Computed properties of MgPtMnO4 (Imma)

This crystal was built from MgPtTiO4 (Imma; itself made from MgV2O4 by substitution) by replacing Ti by Mn.

VASP relaxed the cell in PBEsol, with PBE PAW potentials (O, Mg, Mn_pv, Pt), a 520 eV cutoff, Gaussian smearing of 0.1 eV. That geometry also served for TPSS (Quantum ESPRESSO). A copy was also relaxed with the machine-learned potential PET-OMat-S.

Computing times, on virtual CPUs of a shared server
Method | k-points | One run
PBEsol (VASP) | 8×8×8 | not given
TPSS (Quantum ESPRESSO) | 8×8×8 | 41 min on 16 CPUs
PET-OMat-S | n/a | under 1 s on 1 CPU
One run is the wall time to compute the 14-atom cell from scratch, at fixed geometry with those k-points, plus any analysis of its bands, orbitals and charges, which differs between methods.

Spin-orbit coupling is left out of the properties listed below, though the crystal holds Pt. The formation energy's elemental references include antiferromagnetic fcc Mn. Bulk MgPtMnO4 was computed with parallel spins. At its relaxed geometry under PBEsol, one antiparallel start ends about 20 meV per magnetic atom higher, and no other order was tried.

Property | Method and value
Band gap (eV) | PBEsol gives 0.00, TPSS gives 0.38
Formation energy (eV/atom) | PBEsol gives −1.438
Spin moment per atom (μB) | PBEsol gives 0.43, TPSS gives 0.43
Volume per atom (Å³) | PBEsol gives 11.53, PET-OMat-S gives 12.04
Bulk modulus (GPa) | PET-OMat-S gives 131

It has no band gap in PBEsol.

At 0 K, PET-OMat-S finds no imaginary vibration at the zone centre.

The crystal is orthorhombic (Imma). Its primitive cell in extended XYZ format, in Å:
14
Lattice="4.6918 -3.0108 2.8572 4.6918 3.0108 -2.8572 -4.6918 3.0108 2.8572" pbc="T T T"
O 4.746 1.72 -1.429
O 4.638 1.72 1.429
O -2.383 3.011 2.779
O 2.309 0 2.935
O 7.075 0 0.078
O 2.383 3.011 -0.078
O -0.054 1.291 4.286
O 0.054 1.291 1.429
Mg 3.576 0 1.429
Mg 1.116 3.011 1.429
Mn 0 0 0
Mn 0 0 2.857
Pt 2.346 1.505 -1.429
Pt -2.346 1.505 1.429